Relaxed structures: Mn2GaAlGe2

Biaxial strain was applied to Mn2GaAlGe2 in the (110) plane. Positive strain is tensile. The atoms and the rest of the lattice relaxed, so that the only stress is the imposed one.

Mn2GaAlGe2 (P4mm), -0.8% biaxial strain in the (110) plane, spin-polarized, relaxed in PBEsol (GPAW):
{"group": "Cmm2", "cell": {"a": 5.439, "b": 5.513, "c": 5.746}, "sites": [["Al", "2a", 0, 0, 0.7089], ["Ga", "2b", 0, 0.5, 0.2933], ["Ge", "2a", 0, 0, 0.2744], ["Ge", "2b", 0, 0.5, 0.7258], ["Mn", "4c", 0.25, 0.25, 0.9988]]}

Mn2GaAlGe2 (P4mm), -1.6% biaxial strain in the (110) plane, spin-polarized, relaxed in PBEsol (GPAW):
{"group": "Cmm2", "cell": {"a": 5.395, "b": 5.55, "c": 5.7}, "sites": [["Al", "2a", 0, 0, 0.7094], ["Ga", "2b", 0, 0.5, 0.2929], ["Ge", "2a", 0, 0, 0.2739], ["Ge", "2b", 0, 0.5, 0.726], ["Mn", "4c", 0.25, 0.25, 0.9989]]}

Mn2GaAlGe2 (P4mm), -2.4% biaxial strain in the (110) plane, spin-polarized, relaxed in PBEsol (GPAW):
{"group": "Cmm2", "cell": {"a": 5.351, "b": 5.6, "c": 5.653}, "sites": [["Al", "2a", 0, 0, 0.7103], ["Ga", "2b", 0, 0.5, 0.2922], ["Ge", "2a", 0, 0, 0.2728], ["Ge", "2b", 0, 0.5, 0.7269], ["Mn", "4c", 0.25, 0.25, 0.9989]]}

Mn2GaAlGe2 (P4mm), -2.4% biaxial strain in the (110) plane, other dimensions held, spin-polarized, relaxed in PBEsol (GPAW):
{"group": "Cmm2", "cell": {"a": 5.351, "b": 5.483, "c": 5.653}, "sites": [["Al", "2a", 0, 0, 0.709], ["Ga", "2b", 0, 0.5, 0.2935], ["Ge", "2a", 0, 0, 0.2748], ["Ge", "2b", 0, 0.5, 0.7251], ["Mn", "4c", 0.25, 0.25, 0.9988]]}
